Relaxed structures: NbMoN2

Hydrostatic pressure was applied to NbMoN2. The atoms and the lattice relaxed at each pressure.

NbMoN2 (P-6m2), at 2.5 GPa, relaxed in PBEsol:
{"group": "P-6m2", "cell": {"a": 2.885, "c": 5.661}, "sites": [["Mo", "1a", 0, 0, 0], ["N", "2i", "2/3", "1/3", 0.2451], ["Nb", "1b", 0, 0, 0.5]]}

NbMoN2 (P-6m2), at 5 GPa, relaxed in PBEsol:
{"group": "P-6m2", "cell": {"a": 2.877, "c": 5.651}, "sites": [["Mo", "1a", 0, 0, 0], ["N", "2i", "2/3", "1/3", 0.2451], ["Nb", "1b", 0, 0, 0.5]]}

NbMoN2 (P-6m2), at 7.5 GPa, relaxed in PBEsol:
{"group": "P-6m2", "cell": {"a": 2.87, "c": 5.642}, "sites": [["Mo", "1a", 0, 0, 0], ["N", "2i", "2/3", "1/3", 0.245], ["Nb", "1b", 0, 0, 0.5]]}

NbMoN2 (P-6m2), at 10 GPa, relaxed in PBEsol:
{"group": "P-6m2", "cell": {"a": 2.863, "c": 5.633}, "sites": [["Mo", "1a", 0, 0, 0], ["N", "2i", "2/3", "1/3", 0.245], ["Nb", "1b", 0, 0, 0.5]]}
